RhNiPt3 (Cm)

RhNiPt3 was modelled from RhNi4 (I4/m) by replacing 75% of the Ni by Pt in an ordered pattern.

VASP relaxed the cell in r2SCAN, with PBE PAW potentials (Ni, Rh_pv, Pt), a 450 eV cutoff, Gaussian smearing of 0.1 eV. A copy was also relaxed with PBEsol (VASP) and the machine-learned potential MACE-MPA-0.

Computing times, on virtual CPUs of a shared Intel Xeon server
Method | k-points | One run
r2SCAN (VASP) | 13×13×13 | not given
PBEsol (VASP) | 13×13×13 | not given
MACE-MPA-0 | n/a | under 1 s on 1 CPU
PBEsol+DMFT (w2dynamics) | 10×10×10 | 25 min on 8 CPUs
One run is the wall time to compute the 5-atom cell from scratch, at fixed geometry with those k-points, plus any analysis of its bands, orbitals and charges, which differs between methods. DMFT's k-points and times are for primitive cells, which can have fewer atoms, and one run covers its bands and all the iterations of its loop.

r2SCAN tends to overstate a metal's moments. The spins were started parallel, and another order may lie lower.

{"space_group": "Cm (No. 8)", "abc_angstrom": [8.617, 3.841, 6.086], "angles": [90, 134.86, 90], "sites": [["Pt", "2a", 0.5993, 0, 0.3935], ["Pt", "2a", 0.4018, 0, 0.5988], ["Ni", "2a", 0.7994, 0, 0.1982], ["Pt", "2a", 0.1984, 0, 0.805], ["Rh", "2a", 0.001, 0, 0.0045]]}

At 0 K, MACE-MPA-0 finds no imaginary vibration in a supercell of 40 atoms. Its r2SCAN energy of mixing from RhNi4 and RhPt4 in the I4/m structure is −46 meV/atom.

Method | Formation energy (eV/atom) | Spin moment per atom (μB) | Volume per atom (Å³) | Bulk modulus (GPa)
r2SCAN | −0.055 | 0.58 | 14.28 | n/a
PBEsol | −0.031 | 0.20 | 13.87 | n/a
MACE-MPA-0 | −0.040 | n/a | 14.56 | 243

It has no band gap in r2SCAN, and the states at the Fermi level are mainly Pt d, Ni d and Rh d. Dynamical mean-field theory (PBEsol+DMFT in w2dynamics; U = 8.5 eV and J = 0.93 eV on Ni d; U = 4.5 eV and J = 0.67 eV on Rh d) describes the paramagnet at 600 K. Such results depend on U and J. The paramagnet is a Fermi liquid. It has a mass enhancement of 1.4 and no large unscreened d moment.

A sample of this composition has been made, with a cell that fits Fm-3m (Dai et al., 2018).